Relaxed structures: Nb2C

In Nb2C, one Nb atom in 18 was replaced by Na, Mg or Sb. All runs used one cell of 27 atoms, in which the atoms and the lattice relaxed.

Na substituting for Nb in Nb2C (P-3m1), 1 in 18, relaxed in r2SCAN:
{"group": "R3m", "cell": {"a": 9.424, "c": 14.954}, "sites": [["C", "9b", 0.2165, 0.4329, 0.7827], ["C", "9b", 0.2215, 0.4429, 0.4428], ["C", "9b", 0.2219, 0.4438, 0.1113], ["Na", "3a", 0, 0, 0.0209], ["Nb", "3a", 0, 0, 0.3639], ["Nb", "3a", 0, 0, 0.6917], ["Nb", "9b", 0.1095, 0.5547, 0.1947], ["Nb", "9b", 0.1097, 0.2194, 0.8599], ["Nb", "9b", 0.11, 0.2201, 0.1937], ["Nb", "18c", 0.0024, 0.3354, 0.6947]]}

Na substituting for Nb in Nb2C (P-3m1), 1 in 18, relaxed in PBEsol:
{"group": "R3m", "cell": {"a": 9.352, "c": 14.846}, "sites": [["C", "9b", 0.217, 0.4339, 0.7822], ["C", "9b", 0.2215, 0.443, 0.4429], ["C", "9b", 0.2218, 0.4435, 0.1114], ["Na", "3a", 0, 0, 0.0202], ["Nb", "3a", 0, 0, 0.3639], ["Nb", "3a", 0, 0, 0.6921], ["Nb", "9b", 0.1097, 0.2193, 0.8599], ["Nb", "9b", 0.1099, 0.5549, 0.1945], ["Nb", "9b", 0.11, 0.22, 0.1938], ["Nb", "18c", 0.0023, 0.3352, 0.6949]]}

Na substituting for Nb in Nb2C (P-3m1), 1 in 18, relaxed in HSE06:
{"group": "R3m", "cell": {"a": 9.373, "c": 14.896}, "sites": [["C", "9b", 0.2164, 0.4328, 0.4494], ["C", "9b", 0.2215, 0.4429, 0.1094], ["C", "9b", 0.2219, 0.4439, 0.7781], ["Na", "3a", 0, 0, 0.6873], ["Nb", "3a", 0, 0, 0.0311], ["Nb", "3a", 0, 0, 0.3587], ["Nb", "9b", 0.1091, 0.5545, 0.861], ["Nb", "9b", 0.1095, 0.219, 0.5262], ["Nb", "9b", 0.1101, 0.2202, 0.86], ["Nb", "18c", 0.0024, 0.3355, 0.3618]]}

Mg substituting for Nb in Nb2C (P-3m1), 1 in 18, relaxed in r2SCAN:
{"group": "R3m", "cell": {"a": 9.407, "c": 14.937}, "sites": [["C", "9b", 0.2183, 0.4365, 0.4479], ["C", "9b", 0.2217, 0.4434, 0.1097], ["C", "9b", 0.222, 0.444, 0.7777], ["Mg", "3a", 0, 0, 0.6924], ["Nb", "3a", 0, 0, 0.0299], ["Nb", "3a", 0, 0, 0.3586], ["Nb", "9b", 0.1097, 0.2195, 0.5272], ["Nb", "9b", 0.1101, 0.555, 0.8609], ["Nb", "9b", 0.1103, 0.2207, 0.8605], ["Nb", "18c", 0.0031, 0.3361, 0.3612]]}

Mg substituting for Nb in Nb2C (P-3m1), 1 in 18, relaxed in PBEsol:
{"group": "R3m", "cell": {"a": 9.336, "c": 14.829}, "sites": [["C", "9b", 0.2185, 0.437, 0.4476], ["C", "9b", 0.2217, 0.4434, 0.1097], ["C", "9b", 0.2219, 0.4438, 0.7778], ["Mg", "3a", 0, 0, 0.6921], ["Nb", "3a", 0, 0, 0.03], ["Nb", "3a", 0, 0, 0.3589], ["Nb", "9b", 0.1097, 0.2195, 0.5272], ["Nb", "9b", 0.1103, 0.2206, 0.8606], ["Nb", "9b", 0.1104, 0.5552, 0.8609], ["Nb", "18c", 0.0028, 0.3358, 0.3613]]}

Mg substituting for Nb in Nb2C (P-3m1), 1 in 18, relaxed in HSE06:
{"group": "R3m", "cell": {"a": 9.355, "c": 14.878}, "sites": [["C", "9b", 0.2182, 0.4363, 0.7813], ["C", "9b", 0.2217, 0.4435, 0.4431], ["C", "9b", 0.222, 0.444, 0.1111], ["Mg", "3a", 0, 0, 0.0251], ["Nb", "3a", 0, 0, 0.3638], ["Nb", "3a", 0, 0, 0.6921], ["Nb", "9b", 0.1096, 0.2192, 0.8603], ["Nb", "9b", 0.1098, 0.5549, 0.194], ["Nb", "9b", 0.1105, 0.2209, 0.1934], ["Nb", "18c", 0.0032, 0.3363, 0.6949]]}

Sb substituting for Nb in Nb2C (P-3m1), 1 in 18, relaxed in r2SCAN:
{"group": "R3m", "cell": {"a": 9.377, "c": 15.116}, "sites": [["C", "9b", 0.2209, 0.4417, 0.7814], ["C", "9b", 0.2218, 0.1109, 0.7765], ["C", "9b", 0.2218, 0.4435, 0.113], ["Nb", "3a", 0, 0, 0.3649], ["Nb", "3a", 0, 0, 0.6921], ["Nb", "9b", 0.1098, 0.5549, 0.5248], ["Nb", "9b", 0.1099, 0.2198, 0.1969], ["Nb", "9b", 0.1105, 0.5552, 0.1951], ["Nb", "18c", 0.0001, 0.3304, 0.03], ["Sb", "3a", 0, 0, 0.9997]]}

Sb substituting for Nb in Nb2C (P-3m1), 1 in 18, relaxed in PBEsol:
{"group": "R3m", "cell": {"a": 9.311, "c": 15.011}, "sites": [["C", "9b", 0.2212, 0.4423, 0.7809], ["C", "9b", 0.2217, 0.1109, 0.7766], ["C", "9b", 0.2218, 0.4436, 0.1132], ["Nb", "3a", 0, 0, 0.3653], ["Nb", "3a", 0, 0, 0.6925], ["Nb", "9b", 0.1096, 0.5548, 0.5245], ["Nb", "9b", 0.1097, 0.2195, 0.1967], ["Nb", "9b", 0.1103, 0.5551, 0.1951], ["Nb", "18c", 0.0004, 0.3307, 0.0301], ["Sb", "3a", 0, 0, 0.0001]]}

Sb substituting for Nb in Nb2C (P-3m1), 1 in 18, relaxed in HSE06:
{"group": "R3m", "cell": {"a": 9.319, "c": 15.047}, "sites": [["C", "9b", 0.2209, 0.4418, 0.4476], ["C", "9b", 0.2216, 0.1108, 0.4433], ["C", "9b", 0.2219, 0.4438, 0.7797], ["Nb", "3a", 0, 0, 0.0319], ["Nb", "3a", 0, 0, 0.3592], ["Nb", "9b", 0.1098, 0.5549, 0.1915], ["Nb", "9b", 0.1098, 0.2197, 0.8631], ["Nb", "9b", 0.1104, 0.5552, 0.8615], ["Nb", "18c", 0.0001, 0.3304, 0.697], ["Sb", "3a", 0, 0, 0.6668]]}

Sb substituting for Nb in Nb2C (P-3m1), 1 in 18, relaxed in HISS:
{"group": "R3m", "cell": {"a": 9.295, "c": 14.997}, "sites": [["C", "9b", 0.2209, 0.4417, 0.4474], ["C", "9b", 0.2216, 0.1108, 0.4435], ["C", "9b", 0.2219, 0.4438, 0.7795], ["Nb", "3a", 0, 0, 0.0313], ["Nb", "3a", 0, 0, 0.3595], ["Nb", "9b", 0.11, 0.22, 0.8629], ["Nb", "9b", 0.11, 0.555, 0.192], ["Nb", "9b", 0.1106, 0.5553, 0.8614], ["Nb", "18c", 0.0027, 0.3361, 0.3635], ["Sb", "3a", 0, 0, 0.668]]}
